Relaxed structures: Mo2N

Shear strain was applied to Mo2N between [0001] and [1-100]. The strain is the decrease of the right angle between them, in hundredths of a radian. Only the atoms relaxed in the strained cells.

Mo2N (R-3m), +1.12% shear strain between [0001] and [1-100], relaxed in PBEsol (Quantum ESPRESSO):
{"group": "C2/m", "cell": {"a": 4.976, "b": 2.873, "c": 5.173, "beta": 108.06}, "sites": [["Mo", "4i", 0.2452, 0, 0.7298], ["N", "2a", 0, 0, 0]]}

Mo2N (R-3m), +2.25% shear strain between [0001] and [1-100], relaxed in PBEsol (Quantum ESPRESSO):
{"group": "C2/m", "cell": {"a": 4.976, "b": 2.873, "c": 5.156, "beta": 107.47}, "sites": [["Mo", "4i", 0.2472, 0, 0.7298], ["N", "2a", 0, 0, 0]]}

Mo2N (R-3m), +3.38% shear strain between [0001] and [1-100], relaxed in PBEsol (Quantum ESPRESSO):
{"group": "C2/m", "cell": {"a": 4.977, "b": 2.873, "c": 5.138, "beta": 106.89}, "sites": [["Mo", "4i", 0.2492, 0, 0.7297], ["N", "2a", 0, 0, 0]]}
